Relaxed structures: In2GaSb2Bi

Films of In2GaSb2Bi with (010) faces were cut to different thicknesses. Each has the bulk's composition, and bare surfaces. Indices refer to the conventional cell of the ordered crystal (Imm2). On the tetragonal axes of the simpler crystal in which Ga and In aren't told apart, (010) is of the type {100}. The in-plane lattice was held at the bulk's, and all atoms relaxed.

The (010) surface of In2GaSb2Bi (Imm2), 4.6 Å film, relaxed in PBEsol (GPAW):
12
Lattice="4.5584 0 0 0 19.2025 0 0 0 15.2958" pbc="T T F"
Bi 0 4.569 5.686
Sb 0 11.187 6.223
Sb 0 17.107 6.695
In 2.279 3.466 7.031
In 2.279 9.898 7.202
Ga 0 6.579 7.493
Ga 2.279 16.18 7.802
In 0 0.297 8.093
In 0 13.067 8.265
Sb 2.279 7.506 8.601
Sb 2.279 1.586 9.073
Bi 2.279 14.17 9.61

The (010) surface of In2GaSb2Bi (Imm2), 6.9 Å film, relaxed in PBEsol (GPAW):
18
Lattice="4.5584 0 0 0 19.2025 0 0 0 17.5916" pbc="T T F"
Bi 0 5.065 6.239
Sb 0 11.2 6.184
Sb 0 17.533 6.275
In 2.279 3.501 7.001
In 2.279 9.78 6.987
Ga 2.279 16.352 7.1
Sb 2.279 1.351 8.796
Ga 0 6.081 8.796
Sb 2.279 7.642 8.796
In 0 12.261 8.796
Bi 2.279 14.213 8.796
In 0 18.816 8.796
Ga 2.279 16.352 10.492
In 2.279 3.501 10.59
In 2.279 9.78 10.605
Sb 0 17.533 11.317
Bi 0 5.065 11.352
Sb 0 11.2 11.407

The (010) surface of In2GaSb2Bi (Imm2), 9.2 Å film, relaxed in PBEsol (GPAW):
24
Lattice="4.5584 0 0 0 19.2025 0 0 0 19.8874" pbc="T T F"
Bi 0 4.997 6.214
Sb 0 11.204 6.162
Sb 0 17.507 6.213
In 2.279 9.878 7.102
Ga 2.279 16.36 7.073
In 2.279 3.548 7.153
Ga 0 6.269 8.641
In 0 12.615 8.612
In 0 18.951 8.65
Sb 2.279 1.393 8.917
Sb 2.279 7.73 8.891
Bi 2.279 14.365 8.922
Bi 0 4.764 10.966
Sb 0 10.994 10.97
Sb 0 17.331 10.997
In 2.279 9.349 11.238
Ga 2.279 15.871 11.246
In 2.279 3.014 11.276
In 0 13.15 12.734
In 0 0.276 12.786
Ga 0 6.758 12.814
Sb 2.279 1.603 13.725
Sb 2.279 7.906 13.674
Bi 2.279 14.598 13.673
